Relaxed structures: WMoN2

Shear strain was applied to WMoN2 between [0001] and [1-100]. The strain is the decrease of the right angle between them, in hundredths of a radian. Only the atoms relaxed in the strained cells.

WMoN2 (P-3m1), unstable to distortion according to a learned potential, relaxed in PBE (VASP):
{"group": "P-3m1", "cell": {"a": 2.859, "c": 5.745}, "sites": [["Mo", "1a", 0, 0, 0], ["N", "2d", "1/3", "2/3", 0.7485], ["W", "1b", 0, 0, 0.5]]}

WMoN2 (P-3m1), +1.5% shear strain between [0001] and [1-100], relaxed in PBE (VASP):
{"group": "C2/m", "cell": {"a": 4.952, "b": 2.859, "c": 5.746, "beta": 90.86}, "sites": [["Mo", "2a", 0, 0, 0], ["N", "4i", 0.1668, 0.5, 0.7485], ["W", "2c", 0, 0, 0.5]]}

WMoN2 (P-3m1), +3% shear strain between [0001] and [1-100], relaxed in PBE (VASP):
{"group": "C2/m", "cell": {"a": 4.952, "b": 2.859, "c": 5.746, "beta": 91.72}, "sites": [["Mo", "2a", 0, 0, 0], ["N", "4i", "1/6", 0.5, 0.7485], ["W", "2c", 0, 0, 0.5]]}

WMoN2 (P-3m1), +4.5% shear strain between [0001] and [1-100], relaxed in PBE (VASP):
{"group": "C2/m", "cell": {"a": 4.953, "b": 2.859, "c": 5.747, "beta": 92.58}, "sites": [["Mo", "2a", 0, 0, 0], ["N", "4i", 0.1664, 0.5, 0.7485], ["W", "2c", 0, 0, 0.5]]}
